Relaxed structures: La3PtTe2

The outermost plane of Te on both faces of a (100) film of La3PtTe2 was replaced by S or Se. The film has 24 atoms in its cell. They relaxed, at the in-plane lattice that an earlier step gave it.

A (100) film of La3PtTe2, about 9 Å thick (on the ordered crystal's own axes), relaxed in PBEsol:
24
Lattice="18.5955 0 0 0 4.4638 0 0 0 19.6963" pbc="T T F"
Te 5.93 2.232 6.148
Te 12.665 2.232 6.148
La 9.298 2.232 6.701
La 2.729 2.232 6.827
La 15.867 2.232 6.827
Pt 0 2.232 7.154
La 6.285 0 8.435
La 12.31 0 8.435
Pt 9.298 0 8.452
Te 3.172 0 8.94
Te 15.424 0 8.94
La 0 0 9.164
La 9.298 2.232 10.533
Te 6.126 2.232 10.757
Te 12.47 2.232 10.757
Pt 0 2.232 11.244
La 3.013 2.232 11.261
La 15.583 2.232 11.261
Pt 9.298 0 12.543
La 6.569 0 12.869
La 12.026 0 12.869
La 0 0 12.996
Te 3.368 0 13.549
Te 15.228 0 13.549

A (100) film of La3PtTe2, about 9 Å thick (on the ordered crystal's own axes), with S for the outermost Te, relaxed in PBEsol:
24
Lattice="18.5955 0 0 0 4.4638 0 0 0 20.4057" pbc="T T F"
S 5.509 2.232 6.871
La 9.298 2.232 6.896
S 13.087 2.232 6.871
La 2.719 2.232 7.391
La 15.877 2.232 7.391
Pt 0 2.232 7.754
La 6.215 0 8.505
Pt 9.298 0 8.543
La 12.381 0 8.505
Te 3.172 0 9.509
Te 15.423 0 9.509
La 0 0 9.806
La 9.298 2.232 10.6
Te 6.125 2.232 10.897
Te 12.47 2.232 10.897
Pt 0 2.232 11.863
La 3.083 2.232 11.901
La 15.513 2.232 11.901
Pt 9.298 0 12.651
La 6.579 0 13.015
La 12.016 0 13.015
La 0 0 13.51
S 3.789 0 13.535
S 14.806 0 13.535

A (100) film of La3PtTe2, about 9 Å thick (on the ordered crystal's own axes), with Se for the outermost Te, relaxed in PBEsol:
24
Lattice="18.5955 0 0 0 4.4638 0 0 0 20.4057" pbc="T T F"
Se 5.799 2.232 6.754
Se 12.797 2.232 6.754
La 9.298 2.232 7.035
La 2.762 2.232 7.264
La 15.833 2.232 7.264
Pt 0 2.232 7.559
La 6.261 0 8.676
Pt 9.298 0 8.733
La 12.334 0 8.676
Te 3.172 0 9.378
Te 15.424 0 9.378
La 0 0 9.585
La 9.298 2.232 10.821
Te 6.126 2.232 11.027
Te 12.469 2.232 11.027
Pt 0 2.232 11.673
La 3.036 2.232 11.729
La 15.559 2.232 11.729
Pt 9.298 0 12.847
La 6.535 0 13.141
La 12.06 0 13.141
La 0 0 13.371
Se 3.499 0 13.652
Se 15.096 0 13.652
